Trigonal PbBeZn2S4 from first principles

This crystal was built from MgBeZn2Te4 (P3m1; itself made from ZnTe by substitution) by replacing Te by S, then replacing Mg by Pb.

Our DFT code relaxed the cell in HSE06, with our DFT code's soft PAW datasets, plane waves to 420 eV, Gaussian smearing of 0.02 eV. A copy was also relaxed with r2SCAN (our DFT code) and the machine-learned potential PET-OMat-S.

Computing times, on virtual CPUs of a shared AMD EPYC server
Method | k-points | One run
HSE06 (our DFT code) | 8×8×2 | 68 s on 2 CPUs
r2SCAN (our DFT code) | 8×8×2 | 31 s on 1 CPU
r2SCAN+D3(BJ) (GPAW) | 8×8×2 | not given
LC-ωPBE (our DFT code) | 6×6×2 | 75 s on 2 CPUs
PET-OMat-S | n/a | under 1 s on 1 CPU
One run is the wall time to compute the 8-atom cell from scratch, at fixed geometry with those k-points, plus any analysis of its bands, orbitals and charges, which differs between methods. Semilocal runs correct the energies, forces and stresses of LC-ωPBE (our DFT code) for a coarse k-mesh, and a single run's time leaves them out.

A machine-learned potential finds that this structure, once disturbed, distorts and gains at least 43 meV per atom. Spin-orbit coupling is left out of the properties listed below, though the crystal holds Pb. The formation energy's elemental references include the S8 molecule.

Property | HSE06 | r2SCAN | PET-OMat-S
Band gap (eV) | 1.39 | 0.90 | n/a
Formation energy (eV/atom) | −0.759 | −0.816 | −0.659
Volume per atom (Å³) | 21.40 | 21.17 | 21.64
Harmonic-mean electron mass (m_e) | n/a | 1.034 | n/a
Harmonic-mean hole mass (m_e) | n/a | 0.86 | n/a

In HSE06 the gap is indirect. LC-ωPBE typically makes a semiconductor's gap 4.5 eV too wide. The hybrid LC-ωPBE in our DFT code disagrees on the band gap, giving 5.61 eV. LDA in the program GPAW disagrees on the band gap, giving 0.46 eV. TM in the program VASP has no result, as its relaxation didn't settle in 14 steps.

At 0 K, HSE06 finds a vibration that is very soft or unstable.

The crystal is trigonal (P3m1). Its primitive cell in extended XYZ format, in Å:
8
Lattice="3.7885 0 0 -1.8942 3.2809 0 0 0 13.7713" pbc="T T T"
Be 1.894 1.094 3.895
Pb 0 2.187 0.153
Zn 0 2.187 6.772
Zn 1.894 1.094 9.93
S 0 2.187 3.316
S 1.894 1.094 6.043
S 0 2.187 9.194
S 1.894 1.094 12.341